Relaxed structures: Zr5Ni2

Films of Zr5Ni2 were cut with (001) or (100) faces. Each has the bulk's composition, and bare surfaces. The in-plane lattice was held at the bulk's, and all atoms relaxed.

Zr5Ni2 (C2/c), relaxed in PBEsol:
{"group": "C2/c", "cell": {"a": 15.272, "b": 5.672, "c": 6.211, "beta": 95.42}, "sites": [["Ni", "8f", 0.1092, 0.1606, 0.5767], ["Zr", "4e", 0, 0.1006, 0.25], ["Zr", "8f", 0.0946, 0.4087, 0.9214], ["Zr", "8f", 0.2202, 0.1177, 0.2813]]}

Zr5Ni2 (C2/c), relaxed in r2SCAN+rVV10:
{"group": "C2/c", "cell": {"a": 15.37, "b": 5.759, "c": 6.279, "beta": 95.6}, "sites": [["Ni", "8f", 0.1079, 0.1729, 0.5747], ["Zr", "4e", 0, 0.0885, 0.25], ["Zr", "8f", 0.0953, 0.4068, 0.9265], ["Zr", "8f", 0.2187, 0.0904, 0.2991]]}

The (001) surface of Zr5Ni2 (C2/c), 9.3 Å film, relaxed in r2SCAN:
21
Lattice="5.7793 0 0 -2.8897 7.718 0 0 0 21.3263" pbc="T T F"
Ni 1.16 1.793 6.532
Zr -0.391 6.262 6.715
Zr 2.149 4.33 7.3
Zr 2.281 7.617 7.525
Zr -0.504 3.242 7.983
Ni -2.007 5.854 8.502
Zr 2.241 1.212 8.62
Ni 4.776 1.319 9.52
Zr 0.538 5.951 9.572
Zr 3.381 3.935 10.273
Zr -2.381 7.273 10.663
Zr 0.491 2.893 11.053
Zr 3.428 0.877 11.754
Ni 1.886 5.509 11.805
Zr -0.649 5.615 12.706
Ni 0.883 0.974 12.824
Zr 2.384 3.586 13.342
Zr 2.281 6.929 13.801
Zr -0.741 2.497 14.025
Zr 2.499 0.567 14.61
Ni -1.731 5.033 14.793

The (001) surface of Zr5Ni2 (C2/c), 9.3 Å film, relaxed in PBEsol:
21
Lattice="5.6718 -0.0001 0 -2.836 7.6362 0 0 0 21.3263" pbc="T T F"
Ni 1.131 1.739 6.547
Zr -0.381 6.185 6.748
Zr 2.081 4.238 7.367
Zr 2.249 7.536 7.538
Zr -0.566 3.21 7.958
Ni -1.968 5.785 8.54
Zr 2.201 1.206 8.642
Ni 4.71 1.29 9.53
Zr 0.55 5.89 9.577
Zr 3.343 3.869 10.31
Zr -2.302 7.196 10.663
Zr 0.507 2.886 11.015
Zr 3.386 0.865 11.749
Ni 1.875 5.466 11.795
Zr -0.635 5.549 12.682
Ni 0.868 0.971 12.786
Zr 2.271 3.545 13.367
Zr 2.249 6.856 13.788
Zr -0.755 2.518 13.958
Zr 2.454 0.568 14.577
Ni -1.704 5.018 14.778

The (001) surface of Zr5Ni2 (C2/c), 9.3 Å film, relaxed in r2SCAN+rVV10:
21
Lattice="5.7602 0 0 -2.8801 7.6861 0 0 0 21.3263" pbc="T T F"
Ni 1.169 1.763 6.538
Zr -0.403 6.246 6.714
Zr 2.145 4.303 7.304
Zr 2.274 7.588 7.524
Zr -0.509 3.227 7.98
Ni -2.003 5.829 8.509
Zr 2.233 1.209 8.633
Ni 4.763 1.313 9.524
Zr 0.536 5.926 9.571
Zr 3.374 3.914 10.278
Zr -2.374 7.243 10.663
Zr 0.494 2.885 11.048
Zr 3.416 0.874 11.755
Ni 1.883 5.486 11.801
Zr -0.647 5.59 12.692
Ni 0.877 0.97 12.816
Zr 2.372 3.573 13.346
Zr 2.273 6.898 13.801
Zr -0.734 2.497 14.021
Zr 2.476 0.553 14.611
Ni -1.712 5.037 14.787

The (100) surface of Zr5Ni2 (C2/c), 7.6 Å film, relaxed in r2SCAN:
14
Lattice="5.7793 0 0 0 6.2954 0 0 0 19.6956" pbc="T T F"
Zr 3.299 2.167 6.658
Zr 2.481 5.315 6.658
Ni 1.795 0.909 8.154
Ni 3.984 4.056 8.154
Zr 5.149 0.157 8.359
Zr 0.63 3.305 8.359
Zr 3.317 2.305 9.848
Zr 2.462 5.453 9.848
Zr 0.63 1.306 11.337
Zr 5.149 4.454 11.337
Ni 3.984 0.554 11.542
Ni 1.795 3.702 11.542
Zr 3.298 2.443 13.038
Zr 2.48 5.591 13.038

The (100) surface of Zr5Ni2 (C2/c), 7.6 Å film, relaxed in PBEsol:
14
Lattice="5.6718 0 0 0 6.211 0 0 0 19.6956" pbc="T T F"
Zr 3.309 2.134 6.667
Zr 2.362 5.239 6.667
Ni 1.788 0.927 8.158
Ni 3.883 4.033 8.158
Zr 5.054 0.135 8.381
Zr 0.617 3.24 8.38
Zr 3.309 2.275 9.848
Zr 2.363 5.38 9.848
Zr 0.617 1.309 11.315
Zr 5.054 4.414 11.315
Ni 3.883 0.516 11.538
Ni 1.788 3.621 11.538
Zr 3.31 2.416 13.029
Zr 2.363 5.521 13.029

The (100) surface of Zr5Ni2 (C2/c), 7.6 Å film, relaxed in r2SCAN+rVV10:
14
Lattice="5.7602 0 0 0 6.2791 0 0 0 19.6956" pbc="T T F"
Zr 3.296 2.163 6.659
Zr 2.464 5.303 6.659
Ni 1.793 0.912 8.157
Ni 3.967 4.051 8.157
Zr 5.134 0.153 8.368
Zr 0.626 3.293 8.368
Zr 3.314 2.299 9.848
Zr 2.446 5.439 9.848
Zr 0.626 1.306 11.328
Zr 5.134 4.446 11.328
Ni 3.967 0.548 11.538
Ni 1.793 3.687 11.538
Zr 3.296 2.436 13.037
Zr 2.464 5.575 13.037
